Relaxed structures: Ir3Co4

In Ir3Co4, a fraction x of the Ir atoms was replaced by Rh. Every composition used one cell of 14 atoms with 6 of these sites, and the atoms and the lattice relaxed.

Ir3Co4 (Imm2), spin-polarized, not the ground state, relaxed in PBEsol:
{"group": "Imm2", "cell": {"a": 2.615, "b": 3.589, "c": 17.96}, "sites": [["Co", "2a", 0, 0, 0.4282], ["Co", "2a", 0, 0, 0.7179], ["Co", "2a", 0, 0, 0.8606], ["Co", "2a", 0, 0, 0.9934], ["Ir", "2a", 0, 0, 0.1442], ["Ir", "2a", 0, 0, 0.2895], ["Ir", "2a", 0, 0, 0.5663]]}

Ir5RhCo8 (C2), spin-polarized, relaxed in r2SCAN (doubtful):
{"group": "C2", "cell": {"a": 4.486, "b": 18.227, "c": 4.486, "beta": 107.8}, "sites": [["Co", "2a", 0, 0.428, 0], ["Co", "2a", 0, 0.7177, 0], ["Co", "2a", 0, 0.8612, 0], ["Co", "2a", 0, 0.9933, 0], ["Co", "2b", 0, 0.2179, 0.5], ["Co", "2b", 0, 0.3611, 0.5], ["Co", "2b", 0, 0.4932, 0.5], ["Co", "2b", 0, 0.9282, 0.5], ["Ir", "2a", 0, 0.1439, 0], ["Ir", "2a", 0, 0.289, 0], ["Ir", "2a", 0, 0.567, 0], ["Ir", "2b", 0, 0.067, 0.5], ["Ir", "2b", 0, 0.6431, 0.5], ["Rh", "2b", 0, 0.7893, 0.5]]}

IrRh2Co4 (Imm2), spin-polarized, relaxed in PBEsol:
{"group": "Imm2", "cell": {"a": 2.602, "b": 3.572, "c": 18.012}, "sites": [["Co", "2a", 0, 0, 0.4284], ["Co", "2a", 0, 0, 0.7158], ["Co", "2a", 0, 0, 0.8616], ["Co", "2a", 0, 0, 0.9927], ["Ir", "2a", 0, 0, 0.145], ["Rh", "2a", 0, 0, 0.2897], ["Rh", "2a", 0, 0, 0.5668]]}

IrRh2Co4 (Imm2), spin-polarized, relaxed in r2SCAN (doubtful):
{"group": "Imm2", "cell": {"a": 2.634, "b": 3.599, "c": 18.363}, "sites": [["Co", "2a", 0, 0, 0.4285], ["Co", "2a", 0, 0, 0.7168], ["Co", "2a", 0, 0, 0.8612], ["Co", "2a", 0, 0, 0.9932], ["Ir", "2a", 0, 0, 0.1443], ["Rh", "2a", 0, 0, 0.2902], ["Rh", "2a", 0, 0, 0.5659]]}

IrRh5Co8 (C2), spin-polarized, relaxed in r2SCAN (doubtful):
{"group": "C2", "cell": {"a": 4.452, "b": 18.413, "c": 4.452, "beta": 107.29}, "sites": [["Co", "2a", 0, 0.4286, 0], ["Co", "2a", 0, 0.7169, 0], ["Co", "2a", 0, 0.8614, 0], ["Co", "2a", 0, 0.9936, 0], ["Co", "2b", 0, 0.217, 0.5], ["Co", "2b", 0, 0.3614, 0.5], ["Co", "2b", 0, 0.4936, 0.5], ["Co", "2b", 0, 0.9281, 0.5], ["Ir", "2b", 0, 0.6432, 0.5], ["Rh", "2a", 0, 0.1454, 0], ["Rh", "2a", 0, 0.291, 0], ["Rh", "2a", 0, 0.5654, 0], ["Rh", "2b", 0, 0.0648, 0.5], ["Rh", "2b", 0, 0.7895, 0.5]]}

Rh3Co4 (Imm2), spin-polarized, relaxed in PBEsol:
{"group": "Imm2", "cell": {"a": 2.592, "b": 3.563, "c": 18.028}, "sites": [["Co", "2a", 0, 0, 0.428], ["Co", "2a", 0, 0, 0.7169], ["Co", "2a", 0, 0, 0.862], ["Co", "2a", 0, 0, 0.9932], ["Rh", "2a", 0, 0, 0.1443], ["Rh", "2a", 0, 0, 0.2892], ["Rh", "2a", 0, 0, 0.5665]]}

Rh3Co4 (started in Imm2), spin-polarized, relaxed in r2SCAN (doubtful):
{"group": "C2", "cell": {"a": 4.44, "b": 18.482, "c": 2.646, "beta": 126.58}, "sites": [["Co", "2a", 0, 0.0063, 0], ["Co", "2a", 0, 0.1383, 0], ["Co", "2a", 0, 0.283, 0], ["Co", "2a", 0, 0.5718, 0], ["Rh", "2a", 0, 0.4358, 0], ["Rh", "2a", 0, 0.7097, 0], ["Rh", "2a", 0, 0.8552, 0]]}
